Relaxed structures: HgSe

Hydrostatic pressure was applied to HgSe. The atoms and the lattice relaxed at each pressure.

HgSe (F-43m), relaxed in PBE+D4 (CP2K):
{"group": "F-43m", "cell": {"a": 6.202}, "sites": [["Hg", "4a", 0, 0, 0], ["Se", "4d", 0.25, 0.25, 0.75]]}

HgSe (F-43m), at 2 GPa, relaxed in r2SCAN (VASP):
{"group": "F-43m", "cell": {"a": 6.118}, "sites": [["Hg", "4a", 0, 0, 0], ["Se", "4d", 0.25, 0.25, 0.75]]}

HgSe (F-43m), at 2 GPa, relaxed in AM05 (Quantum ESPRESSO):
{"group": "F-43m", "cell": {"a": 6.075}, "sites": [["Hg", "4a", 0, 0, 0], ["Se", "4d", 0.25, 0.25, 0.75]]}

HgSe (F-43m), at 2 GPa, relaxed in PBE+D4 (CP2K):
{"group": "F-43m", "cell": {"a": 6.125}, "sites": [["Hg", "4a", 0, 0, 0], ["Se", "4d", 0.25, 0.25, 0.75]]}

HgSe (F-43m), at 4 GPa, relaxed in r2SCAN (VASP):
{"group": "F-43m", "cell": {"a": 6.055}, "sites": [["Hg", "4a", 0, 0, 0], ["Se", "4d", 0.25, 0.25, 0.75]]}

HgSe (F-43m), at 4 GPa, relaxed in PBEsol (VASP):
{"group": "F-43m", "cell": {"a": 6.013}, "sites": [["Hg", "4a", 0, 0, 0], ["Se", "4d", 0.25, 0.25, 0.75]]}

HgSe (F-43m), at 4 GPa, relaxed in AM05 (Quantum ESPRESSO):
{"group": "F-43m", "cell": {"a": 6.011}, "sites": [["Hg", "4a", 0, 0, 0], ["Se", "4d", 0.25, 0.25, 0.75]]}

HgSe (F-43m), at 4 GPa, relaxed in PBE+D4 (CP2K):
{"group": "F-43m", "cell": {"a": 6.06}, "sites": [["Hg", "4a", 0, 0, 0], ["Se", "4d", 0.25, 0.25, 0.75]]}

HgSe (F-43m), at 6 GPa, relaxed in r2SCAN (VASP):
{"group": "F-43m", "cell": {"a": 6.0}, "sites": [["Hg", "4a", 0, 0, 0], ["Se", "4d", 0.25, 0.25, 0.75]]}

HgSe (F-43m), at 6 GPa, relaxed in PBEsol (VASP):
{"group": "F-43m", "cell": {"a": 5.96}, "sites": [["Hg", "4a", 0, 0, 0], ["Se", "4d", 0.25, 0.25, 0.75]]}

HgSe (F-43m), at 6 GPa, relaxed in AM05 (Quantum ESPRESSO):
{"group": "F-43m", "cell": {"a": 5.956}, "sites": [["Hg", "4a", 0, 0, 0], ["Se", "4d", 0.25, 0.25, 0.75]]}

HgSe (F-43m), at 6 GPa, relaxed in PBE+D4 (CP2K):
{"group": "F-43m", "cell": {"a": 6.005}, "sites": [["Hg", "4a", 0, 0, 0], ["Se", "4d", 0.25, 0.25, 0.75]]}

HgSe (F-43m), at 8 GPa, relaxed in r2SCAN (VASP):
{"group": "F-43m", "cell": {"a": 5.952}, "sites": [["Hg", "4a", 0, 0, 0], ["Se", "4d", 0.25, 0.25, 0.75]]}

HgSe (F-43m), at 8 GPa, relaxed in PBEsol (VASP):
{"group": "F-43m", "cell": {"a": 5.913}, "sites": [["Hg", "4a", 0, 0, 0], ["Se", "4d", 0.25, 0.25, 0.75]]}

HgSe (F-43m), at 8 GPa, relaxed in AM05 (Quantum ESPRESSO):
{"group": "F-43m", "cell": {"a": 5.908}, "sites": [["Hg", "4a", 0, 0, 0], ["Se", "4d", 0.25, 0.25, 0.75]]}

HgSe (F-43m), at 8 GPa, relaxed in r2SCAN+D3(BJ) (GPAW):
{"group": "F-43m", "cell": {"a": 5.934}, "sites": [["Hg", "4a", 0, 0, 0], ["Se", "4d", 0.25, 0.25, 0.75]]}

HgSe (F-43m), at 8 GPa, relaxed in PBE+D4 (CP2K):
{"group": "F-43m", "cell": {"a": 5.956}, "sites": [["Hg", "4a", 0, 0, 0], ["Se", "4d", 0.25, 0.25, 0.75]]}
